Monoclinic WRuCN from first principles

This crystal was built from WMoCN (Cm; itself made from WN by substitution) by replacing Mo by Ru.

Method
The geometry is from PBEsol (Quantum ESPRESSO, 50 Ry cutoff) under symmetry constraints. Values from the machine-learned potential SevenNet-0 and RPBE (VASP) follow a separate relaxation.

Computing times, on virtual CPUs of a shared server
Method | k-points | One run
PBEsol (Quantum ESPRESSO) | 13×13×13 | 84 s on 8 CPUs
RPBE (VASP) | 13×13×13 | not given
r2SCAN (VASP) | 13×13×13 | not given
SevenNet-0 | n/a | under 1 s on 1 CPU
One run is the wall time to compute the 4-atom cell from scratch, at fixed geometry with those k-points, plus any analysis of its bands, orbitals and charges, which differs between methods.

A machine-learned potential finds that this structure, once disturbed, distorts and gains at least 8 meV per atom. The formation energy's elemental references include diamond-cubic C. The Fermi velocity is from interpolated bands, which at times puts it 10 to 20% too low. The density of states is a broadened average over interpolated bands, and can be 20% or more from the value at the Fermi level itself.

Structure
The crystal is monoclinic (Cm). Its primitive cell in extended XYZ format, in Å:
4
Lattice="-2.9048 0 0 1.4524 3.5846 -0.0487 1.4524 0.4838 -3.8557" pbc="T T T"
C 0 3.045 -0.63
N 1.452 1.564 -2.725
Ru 0 0.984 -0.905
W 0 3.06 -2.914

Stability
At 0 K, local-orbital AM05 in the program SIESTA finds no imaginary vibration at the zone centre. In PBEsol it is unstable against its elements.

Properties
Property | PBEsol | SevenNet-0 | RPBE
Formation energy (eV/atom) | 0.057 | 0.151 | 0.236
Volume per atom (Å³) | 10.02 | 10.59 | 10.48
Bulk modulus (GPa) | n/a | 293 | n/a
Density of states at E_F (states/eV per atom) | 0.44 | n/a | 0.46
Highest phonon at Γ (cm⁻¹) | n/a | 500 | n/a
Mean Fermi velocity (10⁵ m/s) | 3.9 | n/a | 3.7

It has no band gap in PBEsol, and the states at the Fermi level are mainly Ru d and W d. Local-orbital AM05 in the program SIESTA disagrees on the highest TO phonon at Γ, giving 672 cm⁻¹.